Relaxed structures: Ge

Biaxial strain was applied to pure Ge in the (0001) plane. Positive strain is tensile. The atoms and the rest of the lattice relaxed, so that the only stress is the imposed one.

Ge (P63/mmc), -0.75% biaxial strain in the (0001) plane, relaxed in PBEsol (GPAW):
{"group": "P6_3/mmc", "cell": {"a": 3.977, "c": 6.624}, "sites": [["Ge", "4f", "1/3", "2/3", 0.5635]]}

Ge (P63/mmc), +0.75% biaxial strain in the (0001) plane, relaxed in PBEsol (GPAW):
{"group": "P6_3/mmc", "cell": {"a": 4.038, "c": 6.58}, "sites": [["Ge", "4f", "1/3", "2/3", 0.5619]]}

Ge (P63/mmc), +1.5% biaxial strain in the (0001) plane, relaxed in PBEsol (GPAW):
{"group": "P6_3/mmc", "cell": {"a": 4.068, "c": 6.571}, "sites": [["Ge", "4f", "1/3", "2/3", 0.5613]]}

Ge (P63/mmc), +1.5% biaxial strain in the (0001) plane, other dimensions held, relaxed in PBEsol (GPAW):
{"group": "P6_3/mmc", "cell": {"a": 4.068, "c": 6.601}, "sites": [["Ge", "4f", "1/3", "2/3", 0.5616]]}
